Relaxed structures: Ce2MnRuSi2

In Ce2MnRuSi2, every Mn atom was replaced by Fe, Co or Cu. Each began in the structure of Ce2MnRuSi2, and the atoms and the lattice relaxed within its symmetry.

Ce2MnRuSi2 (P-4m2), relaxed in PBEsol (GPAW):
{"group": "P-4m2", "cell": {"a": 4.142, "c": 6.523}, "sites": [["Ce", "2g", 0, 0.5, 0.313], ["Mn", "1b", 0.5, 0.5, 0], ["Ru", "1a", 0, 0, 0], ["Si", "2g", 0, 0.5, 0.8129]]}

Ce2MnRuSi2 (P-4m2), relaxed in r2SCAN (VASP):
{"group": "P-4m2", "cell": {"a": 4.187, "c": 6.561}, "sites": [["Ce", "2g", 0, 0.5, 0.3078], ["Mn", "1b", 0.5, 0.5, 0], ["Ru", "1a", 0, 0, 0], ["Si", "2g", 0, 0.5, 0.8172]]}

Ce2FeRuSi2 (P-4m2), spin-polarized, relaxed in PBEsol (GPAW):
{"group": "P-4m2", "cell": {"a": 4.085, "c": 6.625}, "sites": [["Ce", "2g", 0, 0.5, 0.3179], ["Fe", "1b", 0.5, 0.5, 0], ["Ru", "1a", 0, 0, 0], ["Si", "2g", 0, 0.5, 0.8131]]}

Ce2CoRuSi2 (P-4m2), spin-polarized, relaxed in r2SCAN (VASP):
{"group": "P-4m2", "cell": {"a": 4.063, "c": 6.995}, "sites": [["Ce", "2g", 0, 0.5, 0.3228], ["Co", "1b", 0.5, 0.5, 0], ["Ru", "1a", 0, 0, 0], ["Si", "2g", 0, 0.5, 0.8242]]}
